Relaxed structures: SiO2

Films of SiO2 with (100) faces were cut to different thicknesses. Each has the bulk's composition, and bare surfaces. The in-plane lattice was held at the bulk's, and all atoms relaxed.

The (100) surface of SiO2 (P42/mnm), 4.2 Å film, relaxed in PBE (VASP):
6
Lattice="4.2335 0 0 0 2.6935 0 0 0 16.7524" pbc="T T F"
O 2.812 0 6.431
Si 2.32 1.347 7.341
O 1.219 0 8.027
O 3.336 1.347 8.725
Si 0.203 0 9.411
O 0.695 1.347 10.321

The (100) surface of SiO2 (P42/mnm), 6.4 Å film, relaxed in PBE (VASP):
9
Lattice="4.2335 0 0 0 2.6935 0 0 0 18.8692" pbc="T T F"
O 2.694 0 6.423
Si 2.212 1.347 7.342
O 1.17 0 8.083
O 3.366 1.347 8.649
Si 0 0 9.435
O 0.867 1.347 10.22
O 3.063 0 10.787
Si 2.021 1.347 11.527
O 1.539 0 12.446

The (100) surface of SiO2 (P42/mnm), 6.4 Å film, relaxed in PBEsol (SIESTA):
9
Lattice="4.1952 0 0 0 2.6946 0 0 0 18.8692" pbc="T T F"
O 2.701 0 6.442
Si 2.186 1.347 7.348
O 1.13 0 8.059
O 3.308 1.347 8.681
Si 0 0 9.435
O 0.887 1.347 10.188
O 3.066 0 10.81
Si 2.009 1.347 11.521
O 1.494 0 12.427

The (100) surface of SiO2 (P42/mnm), 8.5 Å film, relaxed in PBE (VASP):
12
Lattice="4.2335 0 0 0 2.6935 0 0 0 20.9859" pbc="T T F"
O 2.744 0 6.417
Si 2.265 1.347 7.337
O 1.227 0 8.082
O 3.418 1.347 8.642
Si 0.059 0 9.428
O 0.871 1.347 10.242
O 2.988 0 10.744
Si 2.175 1.347 11.558
O 1.302 0 12.344
O 3.344 1.347 12.904
Si 0.148 0 13.649
O 0.627 1.347 14.569

The (100) surface of SiO2 (P42/mnm), 8.5 Å film, relaxed in PBEsol (SIESTA):
12
Lattice="4.1952 0 0 0 2.6946 0 0 0 20.9859" pbc="T T F"
O 2.746 0 6.441
Si 2.239 1.347 7.351
O 1.193 0 8.076
O 3.368 1.347 8.675
Si 0.055 0 9.438
O 0.887 1.347 10.228
O 2.984 0 10.758
Si 2.153 1.347 11.548
O 1.27 0 12.311
O 3.291 1.347 12.91
Si 0.141 0 13.634
O 0.648 1.347 14.545

The (100) surface of SiO2 (P42/mnm), 10.6 Å film, relaxed in PBE (VASP):
15
Lattice="4.2335 0 0 0 2.6935 0 0 0 23.1027" pbc="T T F"
O 2.692 0 6.415
Si 2.214 1.347 7.336
O 1.177 0 8.083
O 3.369 1.347 8.639
Si 0.007 0 9.427
O 0.818 1.347 10.243
O 2.939 0 10.738
Si 2.117 1.347 11.551
O 1.295 0 12.364
O 3.415 1.347 12.86
Si 4.227 0 13.676
O 0.865 1.347 14.464
O 3.057 0 15.02
Si 2.02 1.347 15.767
O 1.542 0 16.688

The (100) surface of SiO2 (P42/mnm), 10.6 Å film, relaxed in PBEsol (SIESTA):
15
Lattice="4.1952 0 0 0 2.6946 0 0 0 23.1027" pbc="T T F"
O 2.691 0 6.447
Si 2.188 1.347 7.359
O 1.147 0 8.09
O 3.322 1.347 8.677
Si 0.003 0 9.446
O 0.828 1.347 10.244
O 2.928 0 10.755
Si 2.098 1.347 11.551
O 1.268 0 12.348
O 3.367 1.347 12.859
Si 4.192 0 13.657
O 0.873 1.347 14.426
O 3.048 0 15.013
Si 2.007 1.347 15.743
O 1.505 0 16.656
